Relaxed structures: ZrSnSe4

In ZrSnSe4, one Sn atom in 4 was replaced by Ga or Bi. All runs used one cell of 24 atoms, in which the atoms and the lattice relaxed.

Bi substituting for Sn in ZrSnSe4 (P-3m1), 1 in 4, spin-polarized, relaxed in r2SCAN+D3(BJ) (VASP):
{"group": "P-3m1", "cell": {"a": 7.663, "c": 12.428}, "sites": [["Bi", "1a", 0, 0, 0], ["Se", "2d", "1/3", "2/3", 0.3762], ["Se", "2d", "1/3", "2/3", 0.8729], ["Se", "6i", 0.1666, 0.3332, 0.6246], ["Se", "6i", 0.1743, 0.3486, 0.1307], ["Sn", "3e", 0, 0.5, 0], ["Zr", "1b", 0, 0, 0.5], ["Zr", "3f", 0, 0.5, 0.5]]}

Bi substituting for Sn in ZrSnSe4 (P-3m1), 1 in 4, spin-polarized, relaxed in PBE+D3(BJ) (VASP):
{"group": "P-3m1", "cell": {"a": 7.626, "c": 12.11}, "sites": [["Bi", "1a", 0, 0, 0], ["Se", "2d", "1/3", "2/3", 0.3715], ["Se", "2d", "1/3", "2/3", 0.8673], ["Se", "6i", 0.1666, 0.3332, 0.6296], ["Se", "6i", 0.1742, 0.3484, 0.1366], ["Sn", "3e", 0, 0.5, 0], ["Zr", "1b", 0, 0, 0.5], ["Zr", "3f", 0, 0.5, 0.5]]}
